Trigonal Mn2CoO6 from first principles

The starting structure is a calculated one from the Alexandria database (agm003505395).

We optimised the atoms and lattice with plane-wave r2SCAN+D3(BJ) in our DFT code, keeping the symmetry. We then ran the hybrid HSE06+D3(BJ) (our DFT code) on the result. For comparison we relaxed it with rVV10 (our DFT code).

Computing times, on virtual CPUs of a shared AMD EPYC server
Method | k-points | One run
r2SCAN+D3(BJ) (our DFT code) | 8×8×8 | 66 s on 1 CPU
r2SCAN+D3(BJ) (VASP) | 8×8×8 | not given
rVV10 (our DFT code) | 8×8×8 | 53 s on 1 CPU
r2SCAN-L (VASP) | 8×8×8 | not given
r2SCAN (VASP) | 8×8×8 | not given
HSE06+D3(BJ) (VASP) | 4×4×4 | not given
HSE03 (VASP) | 4×4×4 | not given
HSE06+D3(BJ) (our DFT code) | 4×4×4 | 47 s on 2 CPUs
One run is the wall time to compute the 9-atom cell from scratch, at fixed geometry with those k-points, plus any analysis of its bands, orbitals and charges, which differs between methods. Semilocal runs correct the energies, forces and stresses of HSE06+D3(BJ) (VASP), HSE03 (VASP) and HSE06+D3(BJ) (our DFT code) for a coarse k-mesh, and a single run's time leaves them out.

The formation energy's elemental references include antiferromagnetic fcc Mn. The HSE06+D3(BJ) k-mesh is coarse, which can put its gap about 0.05 eV off. The density of states is a broadened average over interpolated bands, and can be 20% or more from the value at the Fermi level itself. Bulk Mn2CoO6 was computed with parallel spins. At its relaxed geometry under rVV10, the lower of two antiparallel starts ends within 15 meV per magnetic atom, so the true order is left open. That test may not hold for r2SCAN+D3(BJ), which finds much larger moments.

data_Mn2CoO6
_symmetry_space_group_name_H-M 'P-31m'
_symmetry_Int_Tables_number 162
_cell_length_a 4.9
_cell_length_b 4.9
_cell_length_c 4.492
_cell_angle_alpha 90
_cell_angle_beta 90
_cell_angle_gamma 120
loop_
_atom_site_label
_atom_site_fract_x
_atom_site_fract_y
_atom_site_fract_z
O1 0 0.3306 0.2105
Mn1 0.3333 0.6667 0
Co1 0 0 0

Property | r2SCAN+D3(BJ) | HSE06+D3(BJ) | rVV10
Band gap (eV) | 0.66 | 2.68 | 0.00
Formation energy (eV/atom) | −1.643 | n/a | n/a
Spin moment per atom (μB) | 0.78 | 0.78 | 0.56
Volume per atom (Å³) | 10.38 | n/a | n/a
Density of states at E_F (states/eV per atom) | n/a | n/a | 0.28

In r2SCAN+D3(BJ) the conduction edge is mainly Co d. PBEsol in the program Quantum ESPRESSO has no result, as it failed a test of convergence. PBEsol+DMFT in the program w2dynamics has no result, as its self-consistent loop didn't settle.

At 0 K, rVV10 finds no imaginary vibration at the zone centre.